Relaxed structures: Ba3RuFe2O9

In Ba3RuFe2O9, a fraction x of the Ba atoms was replaced by Ca. Every composition used one cell of 15 atoms with 3 of these sites, and the atoms and the lattice relaxed.

Ba3RuFe2O9 (P-3m1), spin-polarized, relaxed in r2SCAN+rVV10:
{"group": "P-3m1", "cell": {"a": 5.618, "c": 6.896}, "sites": [["Ba", "1a", 0, 0, 0], ["Ba", "2d", "1/3", "2/3", 0.3339], ["Fe", "2d", "1/3", "2/3", 0.8416], ["O", "3e", 0, 0.5, 0], ["O", "6i", 0.1657, 0.3314, 0.6658], ["Ru", "1b", 0, 0, 0.5]]}

Ba2CaRuFe2O9 (P-3m1), spin-polarized, unstable to distortion according to a learned potential, relaxed in PBEsol:
{"group": "P-3m1", "cell": {"a": 5.499, "c": 6.709}, "sites": [["Ba", "2d", "1/3", "2/3", 0.3331], ["Ca", "1a", 0, 0, 0], ["Fe", "2d", "1/3", "2/3", 0.8439], ["O", "3e", 0, 0.5, 0], ["O", "6i", 0.1645, 0.329, 0.6767], ["Ru", "1b", 0, 0, 0.5]]}

Ba2CaRuFe2O9 (P-3m1), spin-polarized, unstable to distortion according to a learned potential, relaxed in r2SCAN+rVV10:
{"group": "P-3m1", "cell": {"a": 5.555, "c": 6.777}, "sites": [["Ba", "2d", "1/3", "2/3", 0.3328], ["Ca", "1a", 0, 0, 0], ["Fe", "2d", "1/3", "2/3", 0.8434], ["O", "3e", 0, 0.5, 0], ["O", "6i", 0.163, 0.326, 0.6746], ["Ru", "1b", 0, 0, 0.5]]}

BaCa2RuFe2O9 (P3m1), spin-polarized, unstable to distortion according to a learned potential, relaxed in PBEsol:
{"group": "P3m1", "cell": {"a": 5.424, "c": 6.641}, "sites": [["Ba", "1b", "1/3", "2/3", 0.3326], ["Ca", "1a", 0, 0, 0.9779], ["Ca", "1c", "2/3", "1/3", 0.6847], ["Fe", "1b", "1/3", "2/3", 0.8388], ["Fe", "1c", "2/3", "1/3", 0.1559], ["O", "3d", 0.1642, 0.3284, 0.6791], ["O", "3d", 0.3392, 0.1696, 0.3329], ["O", "3d", 0.5031, 0.0061, 0.9924], ["Ru", "1a", 0, 0, 0.4966]]}

BaCa2RuFe2O9 (P3m1), spin-polarized, unstable to distortion according to a learned potential, relaxed in r2SCAN+rVV10:
{"group": "P3m1", "cell": {"a": 5.468, "c": 6.692}, "sites": [["Ba", "1b", "1/3", "2/3", 0.3327], ["Ca", "1a", 0, 0, 0.9853], ["Ca", "1c", "2/3", "1/3", 0.6871], ["Fe", "1b", "1/3", "2/3", 0.8385], ["Fe", "1c", "2/3", "1/3", 0.1585], ["O", "3d", 0.1638, 0.3276, 0.6766], ["O", "3d", 0.3344, 0.1672, 0.3313], ["O", "3d", 0.5033, 0.0066, 0.9916], ["Ru", "1a", 0, 0, 0.4994]]}

Ca3RuFe2O9 (P-3m1), spin-polarized, unstable to distortion according to a learned potential, relaxed in PBEsol:
{"group": "P-3m1", "cell": {"a": 5.343, "c": 6.551}, "sites": [["Ca", "1a", 0, 0, 0], ["Ca", "2d", "1/3", "2/3", 0.3301], ["Fe", "2d", "1/3", "2/3", 0.8419], ["O", "3e", 0, 0.5, 0], ["O", "6i", 0.1693, 0.3386, 0.6705], ["Ru", "1b", 0, 0, 0.5]]}

Ca3RuFe2O9 (P-3m1), spin-polarized, unstable to distortion according to a learned potential, relaxed in r2SCAN+rVV10:
{"group": "P-3m1", "cell": {"a": 5.367, "c": 6.591}, "sites": [["Ca", "1a", 0, 0, 0], ["Ca", "2d", "1/3", "2/3", 0.3297], ["Fe", "2d", "1/3", "2/3", 0.8404], ["O", "3e", 0, 0.5, 0], ["O", "6i", 0.1685, 0.337, 0.6701], ["Ru", "1b", 0, 0, 0.5]]}
